Relaxed structures: CdSnAs2

In CdSnAs2, a fraction x of the Cd atoms was replaced by Zn. Every composition used one cell of 8 atoms with 2 of these sites, and the atoms and the lattice relaxed.

CdSnAs2 (I-42d), relaxed in PBEsol+D3(BJ)+U (VASP):
{"group": "I-42d", "cell": {"a": 6.05, "c": 11.89}, "sites": [["As", "8d", 0.2496, 0.75, 0.625], ["Cd", "4a", 0, 0, 0], ["Sn", "4b", 0, 0, 0.5]]}

CdSnAs2 (I-42d), relaxed in rev-vdW-DF2 (CP2K):
{"group": "I-42d", "cell": {"a": 6.227, "c": 12.234}, "sites": [["As", "8d", 0.2488, 0.75, 0.625], ["Cd", "4a", 0, 0, 0], ["Sn", "4b", 0, 0, 0.5]]}

ZnCdSn2As4 (I-4), relaxed in PBEsol+D3(BJ)+U (VASP):
{"group": "I-4", "cell": {"a": 5.893, "c": 11.774}, "sites": [["As", "8g", 0.2354, 0.7639, 0.1192], ["Cd", "2c", 0, 0.5, 0.25], ["Sn", "2b", 0, 0, 0.5], ["Sn", "2d", 0, 0.5, 0.75], ["Zn", "2a", 0, 0, 0]]}

ZnCdSn2As4 (I-4), relaxed in rev-vdW-DF2 (CP2K):
{"group": "I-4", "cell": {"a": 6.078, "c": 12.144}, "sites": [["As", "8g", 0.2375, 0.762, 0.1202], ["Cd", "2c", 0, 0.5, 0.25], ["Sn", "2b", 0, 0, 0.5], ["Sn", "2d", 0, 0.5, 0.75], ["Zn", "2a", 0, 0, 0]]}

ZnSnAs2 (I-42d), relaxed in PBEsol+D3(BJ)+U (VASP):
{"group": "I-42d", "cell": {"a": 5.755, "c": 11.593}, "sites": [["As", "8d", 0.2202, 0.75, 0.125], ["Sn", "4b", 0, 0, 0.5], ["Zn", "4a", 0, 0, 0]]}
